Relaxed structures: Ge3SiO8

In Ge3SiO8, a fraction x of the Ge atoms was replaced by Sn. Every composition used one cell of 12 atoms with 3 of these sites, and the atoms and the lattice relaxed.

Ge3SiO8 (Pmmm), relaxed in PBE (VASP):
{"group": "Pmmm", "cell": {"a": 2.854, "b": 6.236, "c": 6.28}, "sites": [["Ge", "1d", 0.5, 0, 0.5], ["Ge", "1f", 0.5, 0.5, 0], ["Ge", "1g", 0, 0.5, 0.5], ["O", "2m", 0, 0.298, 0], ["O", "2n", 0, 0.1939, 0.5], ["O", "2s", 0.5, 0, 0.1832], ["O", "2t", 0.5, 0.5, 0.3055], ["Si", "1a", 0, 0, 0]]}

Sn3SiO8 (Pmmm), unstable to distortion according to a learned potential, relaxed in PBE (VASP):
{"group": "Pmmm", "cell": {"a": 3.121, "b": 6.588, "c": 6.708}, "sites": [["O", "2m", 0, 0.2825, 0], ["O", "2n", 0, 0.1951, 0.5], ["O", "2s", 0.5, 0, 0.1743], ["O", "2t", 0.5, 0.5, 0.3031], ["Si", "1a", 0, 0, 0], ["Sn", "1d", 0.5, 0, 0.5], ["Sn", "1f", 0.5, 0.5, 0], ["Sn", "1g", 0, 0.5, 0.5]]}
